Tetragonal Cs2SnBr4I2 from first principles

The starting structure is a calculated one, made by putting other elements into a structure from the Materials Project or the Crystallography Open Database and relaxing it with the learned potential PET-OMat.

Our DFT code relaxed the cell in r2SCAN, with our DFT code's soft PAW datasets, plane waves to 500 eV, Gaussian smearing of 0.02 eV. That geometry also served for the hybrid HSE06 (VASP). A copy was also relaxed with PBEsol (our DFT code).

Computing times, on virtual CPUs of a shared AMD EPYC server
Method | k-points | One run
r2SCAN (our DFT code) | 4×4×4 | 60 s on 1 CPU
PBEsol (our DFT code) | 4×4×4 | 32 s on 1 CPU
r2SCAN+D3(BJ)-ATM+SOC (our DFT code) | 4×4×4 | 65 s on 2 CPUs
TASK (VASP) | 4×4×4 | not given
revM11 (VASP) | 2×2×2 | not given
HSE06 (VASP) | 2×2×2 | not given
One run is the wall time to compute the 9-atom cell from scratch, at fixed geometry with those k-points, plus any analysis of its bands, orbitals and charges, which differs between methods.

Spin-orbit coupling is left out of the properties listed below, though the crystal holds I. The formation energy's elemental references include the Br2 molecule and the I2 molecule.

Tetragonal, I4/mmm (No. 139), with a = 8.083 Å, c = 11.050 Å
Br 8h (0.269, 0.269, 0)
Sn 2b (0, 0, 1/2)
I 4e (0, 0, 0.2421)
Cs 4d (0, 1/2, 1/4)

Sn has 4 Br at 2.65 and 2 I at 2.85 Å.

At 0 K, r2SCAN finds no imaginary vibration at the zone centre.

Property | Method and value
Band gap (eV) | r2SCAN gives 1.14, HSE06 gives 1.74, PBEsol gives 0.60
Formation energy (eV/atom) | r2SCAN gives −1.454, PBEsol gives −1.317
Volume per atom (Å³) | r2SCAN gives 40.11, PBEsol gives 37.89
Bulk modulus (GPa) | PBEsol gives 11
Harmonic-mean electron mass (m_e) | r2SCAN gives 0.363, PBEsol gives 0.277
Shear modulus (GPa) | PBEsol gives 6

In r2SCAN the gap is direct; the valence edge is mainly I p and Br p; the conduction edge is mainly Br p and Sn s. revM11 typically makes a semiconductor's gap 4.3 eV too wide. The hybrid revM11 in the program VASP disagrees on the band gap, giving 6.12 eV.